Relaxed structures: In2AlP3

Films of In2AlP3 were cut with (010) or (100) faces. Each has the bulk's composition, and bare surfaces. Indices refer to the conventional cell of the ordered crystal (Imm2). On the cubic axes of the simpler crystal in which Al and In aren't told apart, (010) is of the type {110} and (100) is of the type {110}. The in-plane lattice was held at the bulk's, and all atoms relaxed.

The (100) surface of In2AlP3 (Imm2), 8.1 Å film, relaxed in PBEsol (GPAW):
24
Lattice="12.1536 0 0 0 5.7294 0 0 0 19.0859" pbc="T T F"
P 4.188 4.24 6.243
P 7.965 4.24 6.243
P 0 4.447 6.316
In 2.044 3.137 6.946
In 10.109 3.137 6.946
Al 6.077 3.136 7.046
Al 0 5.585 8.385
In 4.083 5.585 8.405
In 8.071 5.585 8.405
P 1.938 1.223 8.56
P 10.216 1.223 8.56
P 6.077 1.435 8.656
P 0 4.299 10.43
P 4.139 4.087 10.526
P 8.014 4.087 10.526
In 1.994 2.72 10.681
Al 6.077 2.72 10.701
In 10.16 2.72 10.681
Al 0 0.271 12.04
In 4.032 0.272 12.14
In 8.121 0.272 12.14
P 1.888 1.375 12.843
P 10.265 1.375 12.843
P 6.077 1.582 12.77
